Relaxed structures: GaP

In GaP, one Ga atom in 18 was replaced by V, Pd or Ir. All runs used one cell of 36 atoms, in which the atoms and the lattice relaxed.

GaP (P63mc), relaxed in SG4 (VASP):
{"group": "P6_3mc", "cell": {"a": 3.823, "c": 6.299}, "sites": [["Ga", "2b", "1/3", "2/3", 0.5], ["P", "2b", "1/3", "2/3", 0.126]]}

V substituting for Ga in GaP (P63mc), 1 in 18, spin-polarized, relaxed in r2SCAN (our DFT code):
{"group": "R3m", "cell": {"a": 11.54, "c": 19.028}, "sites": [["Ga", "3a", 0, 0, 0.2223], ["Ga", "3a", 0, 0, 0.5559], ["Ga", "9b", 0.2217, 0.4434, 0.3887], ["Ga", "9b", 0.2219, 0.1109, 0.0559], ["Ga", "9b", 0.2222, 0.4444, 0.0556], ["Ga", "18c", 0.0001, 0.3338, 0.8891], ["P", "3a", 0, 0, 0.0131], ["P", "3a", 0, 0, 0.347], ["P", "3a", 0, 0, 0.6805], ["P", "9b", 0.2214, 0.4428, 0.5131], ["P", "9b", 0.2221, 0.1111, 0.5136], ["P", "9b", 0.2222, 0.4444, 0.8471], ["P", "18c", 0, 0.3331, 0.0136], ["V", "3a", 0, 0, 0.8873]]}

V substituting for Ga in GaP (P63mc), 1 in 18, spin-polarized, relaxed in PBEsol (our DFT code):
{"group": "R3m", "cell": {"a": 11.505, "c": 18.96}, "sites": [["Ga", "3a", 0, 0, 0.2224], ["Ga", "3a", 0, 0, 0.556], ["Ga", "9b", 0.2216, 0.1108, 0.0556], ["Ga", "9b", 0.2218, 0.4437, 0.3889], ["Ga", "9b", 0.2222, 0.4444, 0.0556], ["Ga", "18c", 0.0001, 0.3331, 0.2224], ["P", "3a", 0, 0, 0.0115], ["P", "3a", 0, 0, 0.347], ["P", "3a", 0, 0, 0.6805], ["P", "9b", 0.2215, 0.1108, 0.847], ["P", "9b", 0.2221, 0.111, 0.1803], ["P", "9b", 0.2221, 0.111, 0.5136], ["P", "18c", 0, 0.3332, 0.0136], ["V", "3a", 0, 0, 0.8872]]}

V substituting for Ga in GaP (P63mc), 1 in 18, spin-polarized, relaxed in r2SCAN+D3(BJ) (our DFT code):
{"group": "R3m", "cell": {"a": 11.487, "c": 18.945}, "sites": [["Ga", "3a", 0, 0, 0.2224], ["Ga", "3a", 0, 0, 0.556], ["Ga", "9b", 0.2217, 0.4434, 0.3887], ["Ga", "9b", 0.2219, 0.1109, 0.0559], ["Ga", "9b", 0.2222, 0.4444, 0.0556], ["Ga", "18c", 0.0001, 0.3339, 0.8891], ["P", "3a", 0, 0, 0.013], ["P", "3a", 0, 0, 0.347], ["P", "3a", 0, 0, 0.6805], ["P", "9b", 0.2213, 0.4427, 0.5131], ["P", "9b", 0.2221, 0.1111, 0.5136], ["P", "9b", 0.2222, 0.4444, 0.8471], ["P", "18c", 0, 0.3331, 0.0136], ["V", "3a", 0, 0, 0.8872]]}

V substituting for Ga in GaP (P63mc), 1 in 18, spin-polarized, relaxed in HSE06 (our DFT code):
{"group": "R3m", "cell": {"a": 11.575, "c": 19.062}, "sites": [["Ga", "3a", 0, 0, 0.2223], ["Ga", "3a", 0, 0, 0.5558], ["Ga", "9b", 0.2217, 0.4434, 0.3885], ["Ga", "9b", 0.222, 0.111, 0.0559], ["Ga", "9b", 0.2222, 0.4444, 0.0556], ["Ga", "18c", 0, 0.3339, 0.889], ["P", "3a", 0, 0, 0.0136], ["P", "3a", 0, 0, 0.347], ["P", "3a", 0, 0, 0.6805], ["P", "9b", 0.2211, 0.4422, 0.513], ["P", "9b", 0.2222, 0.1111, 0.5136], ["P", "9b", 0.2222, 0.4444, 0.8472], ["P", "18c", 0.0001, 0.3331, 0.0136], ["V", "3a", 0, 0, 0.8874]]}

Pd substituting for Ga in GaP (P63mc), 1 in 18, spin-polarized, relaxed in r2SCAN (our DFT code):
{"group": "R3m", "cell": {"a": 11.517, "c": 19.01}, "sites": [["Ga", "3a", 0, 0, 0.2223], ["Ga", "3a", 0, 0, 0.5563], ["Ga", "9b", 0.2209, 0.1105, 0.0553], ["Ga", "9b", 0.2218, 0.4436, 0.3897], ["Ga", "9b", 0.2222, 0.1111, 0.3889], ["Ga", "18c", 0.0009, 0.334, 0.5557], ["P", "3a", 0, 0, 0.0117], ["P", "3a", 0, 0, 0.3467], ["P", "3a", 0, 0, 0.6808], ["P", "9b", 0.2217, 0.1109, 0.5134], ["P", "9b", 0.222, 0.111, 0.8472], ["P", "9b", 0.2221, 0.4442, 0.8468], ["P", "18c", 0.0001, 0.3331, 0.0135], ["Pd", "3a", 0, 0, 0.8877]]}

Pd substituting for Ga in GaP (P63mc), 1 in 18, spin-polarized, relaxed in PBEsol (our DFT code) (doubtful):
{"group": "R3m", "cell": {"a": 11.465, "c": 19.001}, "sites": [["Ga", "3a", 0, 0, 0.2227], ["Ga", "3a", 0, 0, 0.5556], ["Ga", "9b", 0.2203, 0.1101, 0.0565], ["Ga", "9b", 0.2218, 0.4435, 0.3889], ["Ga", "9b", 0.222, 0.4441, 0.0553], ["Ga", "18c", 0.0028, 0.3351, 0.5555], ["P", "3a", 0, 0, 0.013], ["P", "3a", 0, 0, 0.3468], ["P", "3a", 0, 0, 0.6799], ["P", "9b", 0.2169, 0.1084, 0.8461], ["P", "9b", 0.2219, 0.4437, 0.8476], ["P", "9b", 0.2221, 0.111, 0.5131], ["P", "18c", 0.0011, 0.334, 0.6799], ["Pd", "3a", 0, 0, 0.8906]]}

Pd substituting for Ga in GaP (P63mc), 1 in 18, spin-polarized, relaxed in r2SCAN+D3(BJ) (our DFT code):
{"group": "R3m", "cell": {"a": 11.462, "c": 18.929}, "sites": [["Ga", "3a", 0, 0, 0.2223], ["Ga", "3a", 0, 0, 0.5563], ["Ga", "9b", 0.2209, 0.1104, 0.0554], ["Ga", "9b", 0.2218, 0.4436, 0.3896], ["Ga", "9b", 0.2222, 0.1111, 0.3889], ["Ga", "18c", 0.0009, 0.334, 0.5557], ["P", "3a", 0, 0, 0.0117], ["P", "3a", 0, 0, 0.3467], ["P", "3a", 0, 0, 0.6808], ["P", "9b", 0.2217, 0.1109, 0.5134], ["P", "9b", 0.222, 0.111, 0.8471], ["P", "9b", 0.2221, 0.4442, 0.8468], ["P", "18c", 0, 0.3331, 0.0134], ["Pd", "3a", 0, 0, 0.8878]]}

Ir substituting for Ga in GaP (P63mc), 1 in 18, relaxed in r2SCAN (our DFT code):
{"group": "R3m", "cell": {"a": 11.541, "c": 18.877}, "sites": [["Ga", "3a", 0, 0, 0.2219], ["Ga", "3a", 0, 0, 0.5567], ["Ga", "9b", 0.2202, 0.1101, 0.0531], ["Ga", "9b", 0.2217, 0.1108, 0.3891], ["Ga", "9b", 0.222, 0.111, 0.7244], ["Ga", "18c", 0.0005, 0.3346, 0.8889], ["Ir", "3a", 0, 0, 0.8831], ["P", "3a", 0, 0, 0.0034], ["P", "3a", 0, 0, 0.3468], ["P", "3a", 0, 0, 0.6817], ["P", "9b", 0.2198, 0.1099, 0.8509], ["P", "9b", 0.2211, 0.1106, 0.5139], ["P", "9b", 0.2216, 0.1108, 0.179], ["P", "18c", 0.0004, 0.3343, 0.0142]]}

Ir substituting for Ga in GaP (P63mc), 1 in 18, relaxed in PBEsol (our DFT code):
{"group": "R3m", "cell": {"a": 11.508, "c": 18.847}, "sites": [["Ga", "3a", 0, 0, 0.2221], ["Ga", "3a", 0, 0, 0.5567], ["Ga", "9b", 0.2196, 0.1098, 0.0535], ["Ga", "9b", 0.2219, 0.1109, 0.389], ["Ga", "9b", 0.2221, 0.1111, 0.7242], ["Ga", "18c", 0.0004, 0.3342, 0.8889], ["Ir", "3a", 0, 0, 0.8837], ["P", "3a", 0, 0, 0.0039], ["P", "3a", 0, 0, 0.3468], ["P", "3a", 0, 0, 0.6816], ["P", "9b", 0.218, 0.109, 0.8504], ["P", "9b", 0.2211, 0.1106, 0.5138], ["P", "9b", 0.2217, 0.1109, 0.1792], ["P", "18c", 0.0002, 0.3339, 0.0141]]}

Ir substituting for Ga in GaP (P63mc), 1 in 18, relaxed in SG4 (VASP):
{"group": "R3m", "cell": {"a": 11.479, "c": 18.785}, "sites": [["Ga", "3a", 0, 0, 0.2219], ["Ga", "3a", 0, 0, 0.557], ["Ga", "9b", 0.2195, 0.1097, 0.0533], ["Ga", "9b", 0.2218, 0.1109, 0.389], ["Ga", "9b", 0.2222, 0.4444, 0.3911], ["Ga", "18c", 0.0006, 0.3346, 0.8889], ["Ir", "3a", 0, 0, 0.8831], ["P", "3a", 0, 0, 0.0037], ["P", "3a", 0, 0, 0.3468], ["P", "3a", 0, 0, 0.6819], ["P", "9b", 0.219, 0.1095, 0.8506], ["P", "9b", 0.221, 0.1105, 0.5139], ["P", "9b", 0.2217, 0.1109, 0.1791], ["P", "18c", 0.0002, 0.334, 0.0142]]}

Ir substituting for Ga in GaP (P63mc), 1 in 18, relaxed in r2SCAN+D3(BJ) (our DFT code):
{"group": "R3m", "cell": {"a": 11.489, "c": 18.794}, "sites": [["Ga", "3a", 0, 0, 0.2219], ["Ga", "3a", 0, 0, 0.5569], ["Ga", "9b", 0.2201, 0.11, 0.0531], ["Ga", "9b", 0.2217, 0.1108, 0.3891], ["Ga", "9b", 0.2222, 0.1111, 0.7245], ["Ga", "18c", 0.0006, 0.3348, 0.889], ["Ir", "3a", 0, 0, 0.8829], ["P", "3a", 0, 0, 0.0034], ["P", "3a", 0, 0, 0.3467], ["P", "3a", 0, 0, 0.6819], ["P", "9b", 0.2203, 0.1102, 0.8509], ["P", "9b", 0.2211, 0.1105, 0.514], ["P", "9b", 0.2215, 0.1108, 0.1789], ["P", "18c", 0.0004, 0.3343, 0.0142]]}
